Orthorhombic AsSbSTe2 from first principles

This crystal was derived from BiSbSTe2 (Imm2; itself made from Sb2Te3 by substitution) by replacing Bi by As.

We optimised the atoms and lattice with plane-wave PBEsol in VASP, keeping the symmetry. For comparison we relaxed it with the machine-learned potential SevenNet-l3i5.

Computing times, on virtual CPUs of a shared Intel Xeon server
Method | k-points | One run
PBEsol (VASP) | 8×8×8 | 2.1 min on 4 CPUs
OFR2 (VASP) | 8×8×8 | 3.9 min on 2 CPUs
SevenNet-l3i5 | n/a | under 1 s on 1 CPU
One run is the wall time to compute the 10-atom cell from scratch, at fixed geometry with those k-points, plus any analysis of its bands, orbitals and charges, which differs between methods.

A machine-learned potential finds that this structure, once disturbed, distorts and gains at least 62 meV per atom. The formation energy's elemental references include the S8 molecule. The density of states is a broadened average over interpolated bands, and can be 20% or more from the value at the Fermi level itself.

Method | Formation energy (eV/atom) | Volume per atom (Å³) | Density of states at E_F (states/eV per atom)
PBEsol | 0.087 | 26.01 | 0.59
SevenNet-l3i5 | 0.070 | 27.82 | n/a

It has no band gap in PBEsol. r2SCAN in the program VASP has no result, as its relaxation didn't settle in 14 steps.

At 0 K, SevenNet-l3i5 finds it unstable, with imaginary vibration at the zone centre (down to 137i cm⁻¹). In PBEsol it is unstable against its elements.

Orthorhombic, Imm2 (No. 44), with a = 3.898 Å, b = 6.040 Å, c = 22.097 Å
S 2a (0, 0, 0.3060), 2a (0, 0, 0.6881)
Sb 2b (1/2, 0, 0.3896), 2b (0, 1/2, 0.2855)
Te 2a (0, 0, 0.8841), 2a (0, 0, 0.1178), 2a (0, 0, 0.5110), 2b (1/2, 0, 0.0035)
As 2b (0, 1/2, 0.1115), 2b (1/2, 0, 0.2029)